Relaxed structures: Ag3AuSe2

In Ag3AuSe2, every Au atom was replaced by Cu, In or Hg. Each began in the structure of Ag3AuSe2, and the atoms and the lattice relaxed within its symmetry.

Ag3AuSe2 (R32), relaxed in LDA (our DFT code):
{"group": "R32", "cell": {"a": 7.167, "c": 8.3}, "sites": [["Ag", "9d", 0, 0.6976, 0], ["Au", "3b", 0, 0, 0.5], ["Se", "6c", 0, 0, 0.2026]]}

Ag3CuSe2 (R32), relaxed in PBEsol (VASP):
{"group": "R32", "cell": {"a": 7.154, "c": 8.233}, "sites": [["Ag", "9d", 0, 0.6992, 0], ["Cu", "3b", 0, 0, 0.5], ["Se", "6c", 0, 0, 0.2189]]}

Ag3CuSe2 (R32), relaxed in LDA (our DFT code):
{"group": "R32", "cell": {"a": 7.068, "c": 8.117}, "sites": [["Ag", "9d", 0, 0.6971, 0], ["Cu", "3b", 0, 0, 0.5], ["Se", "6c", 0, 0, 0.2175]]}

Ag3InSe2 (R32), unstable to distortion according to a learned potential, relaxed in PBEsol (VASP):
{"group": "R32", "cell": {"a": 6.4, "c": 10.739}, "sites": [["Ag", "9d", 0, 0.743, 0], ["In", "3b", 0, 0, 0.5], ["Se", "6c", 0, 0, 0.2177]]}

Ag3InSe2 (R32), unstable to distortion according to a learned potential, relaxed in LDA (our DFT code):
{"group": "R32", "cell": {"a": 6.306, "c": 10.647}, "sites": [["Ag", "9d", 0, 0.7437, 0], ["In", "3b", 0, 0, 0.5], ["Se", "6c", 0, 0, 0.2184]]}

Ag3HgSe2 (R32), unstable to distortion according to a learned potential, relaxed in PBEsol (VASP):
{"group": "R32", "cell": {"a": 7.02, "c": 9.165}, "sites": [["Ag", "9d", 0, 0.6997, 0], ["Hg", "3b", 0, 0, 0.5], ["Se", "6c", 0, 0, 0.1886]]}

Ag3HgSe2 (R32), unstable to distortion according to a learned potential, relaxed in LDA (our DFT code):
{"group": "R32", "cell": {"a": 6.932, "c": 9.03}, "sites": [["Ag", "9d", 0, 0.6943, 0], ["Hg", "3b", 0, 0, 0.5], ["Se", "6c", 0, 0, 0.1857]]}

Ag3InSe2 (R32), held on the lattice of Ag3AuSe2, relaxed in r2SCAN (our DFT code):
{"group": "R32", "cell": {"a": 7.376, "c": 8.518}, "sites": [["Ag", "9d", 0, 0.6907, 0], ["In", "3b", 0, 0, 0.5], ["Se", "6c", 0, 0, 0.1844]]}

Ag3InSe2 (R32), held on the lattice of Ag3AuSe2, relaxed in PBEsol (VASP):
{"group": "R32", "cell": {"a": 7.262, "c": 8.393}, "sites": [["Ag", "9d", 0, 0.6838, 0], ["In", "3b", 0, 0, 0.5], ["Se", "6c", 0, 0, 0.1789]]}

Ag3InSe2 (R32), held on the lattice of Ag3AuSe2, relaxed in LDA (our DFT code):
{"group": "R32", "cell": {"a": 7.167, "c": 8.3}, "sites": [["Ag", "9d", 0, 0.6808, 0], ["In", "3b", 0, 0, 0.5], ["Se", "6c", 0, 0, 0.1777]]}
